Tetragonal In5P2Sb3 from first principles

In5P2Sb3 was modelled from In5As2Sb3 (I-4m2; itself made from InSb by substitution) by replacing As by P.

We optimised the atoms and lattice with plane-wave PBE in VASP, keeping the symmetry. For comparison we relaxed it with the machine-learned potential SevenNet-0 and LAK (VASP).

Computing times, on virtual CPUs of a shared server
Method | k-points | One run
PBE (VASP) | 7×7×7 | 5 min on 2 CPUs
LAK (VASP) | 7×7×7 | 12 min on 16 CPUs
SevenNet-0 | n/a | under 1 s on 1 CPU
One run is the wall time to compute the 10-atom cell from scratch, at fixed geometry with those k-points, plus any analysis of its bands, orbitals and charges, which differs between methods.

The formation energy's elemental references include orthorhombic P.

The crystal is tetragonal (I-4m2). Its primitive cell in POSCAR format:
In5P2Sb3
1.0
0 -4.4978 0
-4.4978 0 0
2.2489 -2.2489 -15.9223
P In Sb
2 5 3
Direct
0.3479 0.1521 0.3041
0.1521 0.3479 0.6959
0 0 0
0.3919 0.6081 0.2161
0.8039 0.1961 0.3923
0.1961 0.8039 0.6077
0.6081 0.3919 0.7839
0.75 0.75 0.5
0.554 0.946 0.8921
0.946 0.554 0.1079

At 0 K, SevenNet-0 finds no imaginary vibration in a supercell of 40 atoms.

Method | Formation energy (eV/atom) | Volume per atom (Å³) | Bulk modulus (GPa)
PBE | −0.121 | 32.21 | n/a
SevenNet-0 | −0.115 | 32.30 | 40
LAK | n/a | 32.95 | n/a

It has no band gap in PBE.